Relaxed structures: Ga6Al12P3SiAs14

A second Si atom was put on As sites at different distances from the first, in Si-doped Ga2Al4PAs5. All runs used one cell of 36 atoms, in which the atoms and the lattice relaxed.

Ga6Al12P3SiAs14 (P31m), relaxed in LDA (VASP):
{"group": "P31m", "cell": {"a": 6.827, "c": 19.569}, "sites": [["Al", "1a", 0, 0, 0.3331], ["Al", "1a", 0, 0, 0.6708], ["Al", "2b", "1/3", "2/3", 0.3324], ["Al", "2b", "1/3", "2/3", 0.6697], ["Al", "3c", 0, 0.3282, 0.8376], ["Al", "3c", 0, 0.3327, 0.1641], ["As", "1a", 0, 0, 0.1212], ["As", "1a", 0, 0, 0.4585], ["As", "2b", "1/3", "2/3", 0.1221], ["As", "2b", "1/3", "2/3", 0.4578], ["As", "2b", "1/3", "2/3", 0.7948], ["As", "3c", 0, 0.333, 0.2896], ["As", "3c", 0, 0.333, 0.6256], ["Ga", "1a", 0, 0, 0.9958], ["Ga", "2b", "1/3", "2/3", 0.9969], ["Ga", "3c", 0, 0.3343, 0.5021], ["P", "3c", 0, 0.3347, 0.9594], ["Si", "1a", 0, 0, 0.7939]]}

Ga6Al12P3Si2As13 (P31m), close pair, spin-polarized, relaxed in LDA (VASP):
{"group": "P31m", "cell": {"a": 6.802, "c": 19.726}, "sites": [["Al", "1a", 0, 0, 0.3321], ["Al", "1a", 0, 0, 0.6687], ["Al", "2b", "1/3", "2/3", 0.3331], ["Al", "2b", "1/3", "2/3", 0.6677], ["Al", "3c", 0, 0.3338, 0.1655], ["Al", "3c", 0, 0.3377, 0.8411], ["As", "1a", 0, 0, 0.123], ["As", "1a", 0, 0, 0.4561], ["As", "1a", 0, 0, 0.7943], ["As", "2b", "1/3", "2/3", 0.1224], ["As", "2b", "1/3", "2/3", 0.4574], ["As", "3c", 0, 0.3322, 0.6234], ["As", "3c", 0, 0.334, 0.2895], ["Ga", "1a", 0, 0, 0.9994], ["Ga", "2b", "1/3", "2/3", 0.9987], ["Ga", "3c", 0, 0.3317, 0.5007], ["P", "3c", 0, 0.3322, 0.9609], ["Si", "2b", "1/3", "2/3", 0.7905]]}

Ga6Al12P3Si2As13 (P31m), middle pair, spin-polarized, relaxed in LDA (VASP):
{"group": "P31m", "cell": {"a": 6.815, "c": 19.649}, "sites": [["Al", "1a", 0, 0, 0.3298], ["Al", "1a", 0, 0, 0.6673], ["Al", "2b", "1/3", "2/3", 0.331], ["Al", "2b", "1/3", "2/3", 0.6669], ["Al", "3c", 0, 0.6711, 0.1613], ["Al", "3c", 0, 0.6714, 0.8351], ["As", "1a", 0, 0, 0.5419], ["As", "2b", "1/3", "2/3", 0.2063], ["As", "2b", "1/3", "2/3", 0.542], ["As", "2b", "1/3", "2/3", 0.8783], ["As", "3c", 0, 0.6657, 0.71], ["As", "3c", 0, 0.667, 0.375], ["Ga", "1a", 0, 0, 0.0005], ["Ga", "2b", "1/3", "2/3", 0.003], ["Ga", "3c", 0, 0.6661, 0.4982], ["P", "3c", 0, 0.6659, 0.041], ["Si", "1a", 0, 0, 0.2074], ["Si", "1a", 0, 0, 0.88]]}

Ga6Al12P3Si2As13 (P3), far pair, spin-polarized, relaxed in LDA (VASP):
{"group": "P3", "cell": {"a": 6.815, "c": 19.647}, "sites": [["Al", "1a", 0, 0, 0.3303], ["Al", "1a", 0, 0, 0.6662], ["Al", "1b", "1/3", "2/3", 0.331], ["Al", "1b", "1/3", "2/3", 0.6669], ["Al", "1c", "2/3", "1/3", 0.3305], ["Al", "1c", "2/3", "1/3", 0.668], ["Al", "3d", 0.0006, 0.6723, 0.1613], ["Al", "3d", 0.3371, 0.3329, 0.8352], ["As", "1a", 0, 0, 0.5412], ["As", "1a", 0, 0, 0.8789], ["As", "1b", "1/3", "2/3", 0.2062], ["As", "1b", "1/3", "2/3", 0.542], ["As", "1b", "1/3", "2/3", 0.8783], ["As", "1c", "2/3", "1/3", 0.2058], ["As", "1c", "2/3", "1/3", 0.5428], ["As", "3d", 0.0013, 0.6684, 0.71], ["As", "3d", 0.3337, 0.3334, 0.375], ["Ga", "1a", 0, 0, 0.0038], ["Ga", "1b", "1/3", "2/3", 0.003], ["Ga", "1c", "2/3", "1/3", 0.9999], ["Ga", "3d", 0.3349, 0.3343, 0.4982], ["P", "3d", 0.3349, 0.3345, 0.041], ["Si", "1a", 0, 0, 0.2078], ["Si", "1c", "2/3", "1/3", 0.8794]]}
